Relaxed structures: SiO2

Biaxial strain was applied to SiO2 in the (0001) plane. Positive strain is tensile. The atoms and the rest of the lattice relaxed, so that the only stress is the imposed one.

SiO2 (P3121), -0.5% biaxial strain in the (0001) plane, relaxed in PBE (GPAW):
{"group": "P3_121", "cell": {"a": 4.998, "c": 5.524}, "sites": [["O", "6c", 0.1478, 0.7356, 0.4541], ["Si", "3a", 0, 0.472, "2/3"]]}

SiO2 (P3121), -1% biaxial strain in the (0001) plane, relaxed in PBE (GPAW):
{"group": "P3_121", "cell": {"a": 4.972, "c": 5.531}, "sites": [["O", "6c", 0.1443, 0.7328, 0.4523], ["Si", "3a", 0, 0.4705, "2/3"]]}

SiO2 (P3121), -1.5% biaxial strain in the (0001) plane, relaxed in PBE (GPAW):
{"group": "P3_121", "cell": {"a": 4.947, "c": 5.539}, "sites": [["O", "6c", 0.1408, 0.7302, 0.4505], ["Si", "3a", 0, 0.4692, "2/3"]]}

SiO2 (P3121), -1.5% biaxial strain in the (0001) plane, other dimensions held, relaxed in PBE (GPAW):
{"group": "P3_121", "cell": {"a": 4.947, "c": 5.518}, "sites": [["O", "6c", 0.1397, 0.7292, 0.4495], ["Si", "3a", 0, 0.4685, "2/3"]]}
